Relaxed structures: Ba2PdO3

Films of Ba2PdO3 with (010) faces were cut to different thicknesses. Each has the bulk's composition, and bare surfaces. The in-plane lattice was held at the bulk's, and all atoms relaxed.

Ba2PdO3 (Immm), relaxed in PBE (Quantum ESPRESSO):
{"group": "Immm", "cell": {"a": 3.884, "b": 4.151, "c": 13.438}, "sites": [["Ba", "4i", 0, 0, 0.3547], ["O", "2d", 0, 0.5, 0], ["O", "4i", 0, 0, 0.1552], ["Pd", "2a", 0, 0, 0]]}

The (010) surface of Ba2PdO3 (Immm), 4.1 Å film, relaxed in PBE (Quantum ESPRESSO):
12
Lattice="13.4388 0 0 0 3.8841 0 0 0 15.0672" pbc="T T F"
O 0 0 6.071
Ba 2.067 1.942 6.43
Ba 11.371 1.942 6.43
O 4.668 1.942 6.965
Pd 6.719 1.942 7.007
O 8.771 1.942 6.965
Pd 0 0 8.061
O 2.051 0 8.102
O 11.387 0 8.102
Ba 4.652 0 8.637
Ba 8.787 0 8.637
O 6.719 1.942 8.997

The (010) surface of Ba2PdO3 (Immm), 6.2 Å film, relaxed in PBE (Quantum ESPRESSO):
18
Lattice="13.4388 0 0 0 3.8841 0 0 0 17.1344" pbc="T T F"
O 0 0 6.474
Pd 6.719 1.942 6.501
Ba 2.033 1.942 6.591
O 4.65 1.942 6.577
O 8.789 1.942 6.577
Ba 11.406 1.942 6.591
Pd 0 0 8.567
O 2.089 0 8.567
Ba 4.855 0 8.567
Ba 8.583 0 8.567
O 11.35 0 8.567
O 6.719 1.942 8.567
Ba 2.033 1.942 10.543
Ba 11.406 1.942 10.543
O 4.65 1.942 10.558
Pd 6.719 1.942 10.633
O 8.789 1.942 10.558
O 0 0 10.66

The (010) surface of Ba2PdO3 (Immm), 8.3 Å film, relaxed in PBE (Quantum ESPRESSO):
24
Lattice="13.4388 0 0 0 3.8841 0 0 0 19.2016" pbc="T T F"
O 0 0 6.275
Ba 2.058 1.942 6.493
Ba 11.381 1.942 6.493
O 4.66 1.942 6.739
O 8.779 1.942 6.739
Pd 6.719 1.942 6.751
Pd 0 0 8.306
O 2.086 0 8.305
O 11.353 0 8.305
Ba 4.782 0 8.581
Ba 8.656 0 8.581
O 6.719 1.942 8.761
O 0 0 10.441
Ba 1.937 1.942 10.62
Ba 11.502 1.942 10.62
O 4.634 1.942 10.897
Pd 6.719 1.942 10.895
O 8.805 1.942 10.897
Pd 0 0 12.45
O 2.059 0 12.462
O 11.38 0 12.462
Ba 4.662 0 12.708
Ba 8.777 0 12.708
O 6.719 1.942 12.926
